Relaxed structures: GaO

In GaO, every Ga atom was replaced by Al or In. Each began in the structure of GaO, and the atoms and the lattice relaxed within its symmetry.

GaO (Immm), relaxed in LDA (VASP):
{"group": "Immm", "cell": {"a": 3.267, "b": 3.906, "c": 8.177}, "sites": [["Ga", "4i", 0, 0, 0.1462], ["O", "4j", 0, 0.5, 0.2261]]}

AlO (Immm), relaxed in LDA (VASP):
{"group": "Immm", "cell": {"a": 3.207, "b": 3.702, "c": 8.271}, "sites": [["Al", "4i", 0, 0, 0.1553], ["O", "4j", 0, 0.5, 0.2255]]}

AlO (Immm), held on the lattice of GaO, relaxed in PBEsol (Quantum ESPRESSO):
{"group": "Immm", "cell": {"a": 3.277, "b": 3.975, "c": 8.237}, "sites": [["Al", "4i", 0, 0, 0.158], ["O", "4j", 0, 0.5, 0.2286]]}

AlO (Immm), held on the lattice of GaO, relaxed in LDA (VASP):
{"group": "Immm", "cell": {"a": 3.267, "b": 3.906, "c": 8.177}, "sites": [["Al", "4i", 0, 0, 0.158], ["O", "4j", 0, 0.5, 0.229]]}

AlO (Immm), held on the lattice of GaO, relaxed in HSE06 (VASP):
{"group": "Immm", "cell": {"a": 3.315, "b": 3.951, "c": 8.267}, "sites": [["Al", "4i", 0, 0, 0.1586], ["O", "4j", 0, 0.5, 0.2337]]}
